Relaxed structures: W3O8

In W3O8, a fraction x of the W atoms was replaced by Nb. Every composition used one cell of 11 atoms with 3 of these sites, and the atoms and the lattice relaxed.

W3O8 (Cmmm), unstable to distortion according to a learned potential, relaxed in PBE (VASP):
{"group": "Cmmm", "cell": {"a": 6.554, "b": 10.318, "c": 3.82}, "sites": [["O", "2b", 0, 0.5, 0], ["O", "2d", 0, 0, 0.5], ["O", "4j", 0, 0.309, 0.5], ["O", "8p", 0.1896, 0.1462, 0], ["W", "2a", 0, 0, 0], ["W", "4i", 0, 0.3152, 0]]}
